Relaxed structures: BaTa2S6

In BaTa2S6, a fraction x of the S atoms was replaced by Se. Every composition used one cell of 9 atoms with 6 of these sites, and the atoms and the lattice relaxed.

BaTa2S6 (C2/m), unstable to distortion according to a learned potential, relaxed in PBEsol (VASP):
{"group": "C2/m", "cell": {"a": 11.619, "b": 4.69, "c": 9.298, "beta": 111.51}, "sites": [["Ba", "2a", 0, 0, 0], ["S", "4i", 0.003, 0, 0.3313], ["S", "4i", 0.1857, 0.5, 0.139], ["S", "4i", 0.1891, 0.5, 0.5482], ["Ta", "4i", 0.1738, 0, 0.6156]]}

BaTa2Se2S4 (Cm), relaxed in PBEsol (VASP):
{"group": "Cm", "cell": {"a": 11.623, "b": 4.7, "c": 9.438, "beta": 109.08}, "sites": [["Ba", "2a", 0.4696, 0.5, 0.0127], ["S", "2a", 0.0118, 0, 0.3428], ["S", "2a", 0.1882, 0.5, 0.5437], ["S", "2a", 0.3148, 0, 0.4476], ["S", "2a", 0.3188, 0, 0.8419], ["Se", "2a", 0.195, 0.5, 0.1307], ["Se", "2a", 0.4957, 0.5, 0.682], ["Ta", "2a", 0.1762, 0, 0.6117], ["Ta", "2a", 0.33, 0.5, 0.387]]}

BaTa2Se2S4 (Cm), relaxed in r2SCAN (VASP):
{"group": "Cm", "cell": {"a": 11.847, "b": 4.736, "c": 9.557, "beta": 109.75}, "sites": [["Ba", "2a", 0.4733, 0.5, 0.012], ["S", "2a", 0.0064, 0, 0.3424], ["S", "2a", 0.1902, 0.5, 0.5446], ["S", "2a", 0.3119, 0, 0.4465], ["S", "2a", 0.3172, 0, 0.8411], ["Se", "2a", 0.0007, 0, 0.6819], ["Se", "2a", 0.1945, 0.5, 0.1327], ["Ta", "2a", 0.1771, 0, 0.6118], ["Ta", "2a", 0.3287, 0.5, 0.387]]}

BaTa2Se3S3 (Cm), unstable to distortion according to a learned potential, relaxed in PBEsol (VASP):
{"group": "Cm", "cell": {"a": 11.593, "b": 4.702, "c": 9.429, "beta": 106.75}, "sites": [["Ba", "2a", 0.4901, 0.5, 0.0162], ["S", "2a", 0.0144, 0, 0.3423], ["S", "2a", 0.1836, 0.5, 0.5422], ["S", "2a", 0.3135, 0, 0.4462], ["Se", "2a", 0.2039, 0.5, 0.1337], ["Se", "2a", 0.3104, 0, 0.8493], ["Se", "2a", 0.4848, 0.5, 0.6758], ["Ta", "2a", 0.1688, 0, 0.6073], ["Ta", "2a", 0.3306, 0.5, 0.3869]]}

BaTa2Se3S3 (Cm), unstable to distortion according to a learned potential, relaxed in r2SCAN (VASP):
{"group": "Cm", "cell": {"a": 11.857, "b": 4.741, "c": 9.579, "beta": 108.06}, "sites": [["Ba", "2a", 0.4919, 0.5, 0.0155], ["S", "2a", 0.0076, 0, 0.3416], ["S", "2a", 0.1866, 0.5, 0.5427], ["S", "2a", 0.3103, 0, 0.4454], ["Se", "2a", 0.2007, 0.5, 0.1371], ["Se", "2a", 0.3108, 0, 0.848], ["Se", "2a", 0.4921, 0.5, 0.6755], ["Ta", "2a", 0.1706, 0, 0.6066], ["Ta", "2a", 0.3294, 0.5, 0.3878]]}

BaTa2Se5S (Cm), relaxed in PBEsol (VASP):
{"group": "Cm", "cell": {"a": 11.984, "b": 4.794, "c": 9.627, "beta": 109.28}, "sites": [["Ba", "2a", 0.0045, 0, 0.0016], ["S", "2a", 0.3084, 0, 0.452], ["Se", "2a", 0.0091, 0, 0.3326], ["Se", "2a", 0.1795, 0.5, 0.5384], ["Se", "2a", 0.1919, 0.5, 0.1385], ["Se", "2a", 0.3122, 0, 0.8641], ["Se", "2a", 0.4914, 0.5, 0.6682], ["Ta", "2a", 0.1763, 0, 0.6182], ["Ta", "2a", 0.3268, 0.5, 0.3864]]}

BaTa2Se5S (Cm), relaxed in r2SCAN (VASP):
{"group": "Cm", "cell": {"a": 12.241, "b": 4.843, "c": 9.771, "beta": 110.36}, "sites": [["Ba", "2a", 0.0032, 0, 0.0012], ["S", "2a", 0.3067, 0, 0.4509], ["Se", "2a", 0.0024, 0, 0.3308], ["Se", "2a", 0.1846, 0.5, 0.5422], ["Se", "2a", 0.1897, 0.5, 0.1425], ["Se", "2a", 0.313, 0, 0.8596], ["Se", "2a", 0.4979, 0.5, 0.6694], ["Ta", "2a", 0.1764, 0, 0.6154], ["Ta", "2a", 0.3261, 0.5, 0.3879]]}

BaTa2Se6 (C2/m), unstable to distortion according to a learned potential, relaxed in PBEsol (VASP):
{"group": "C2/m", "cell": {"a": 12.179, "b": 4.902, "c": 9.671, "beta": 111.47}, "sites": [["Ba", "2a", 0, 0, 0], ["Se", "4i", 0.005, 0, 0.3313], ["Se", "4i", 0.1853, 0.5, 0.131], ["Se", "4i", 0.1866, 0.5, 0.5433], ["Ta", "4i", 0.1751, 0, 0.6191]]}

BaTa2Se6 (C2/m), unstable to distortion according to a learned potential, relaxed in r2SCAN (VASP):
{"group": "C2/m", "cell": {"a": 12.394, "b": 4.95, "c": 9.8, "beta": 112.03}, "sites": [["Ba", "2a", 0, 0, 0], ["Se", "4i", 0.0004, 0, 0.6703], ["Se", "4i", 0.1848, 0.5, 0.1359], ["Se", "4i", 0.1887, 0.5, 0.5455], ["Ta", "4i", 0.1752, 0, 0.6171]]}
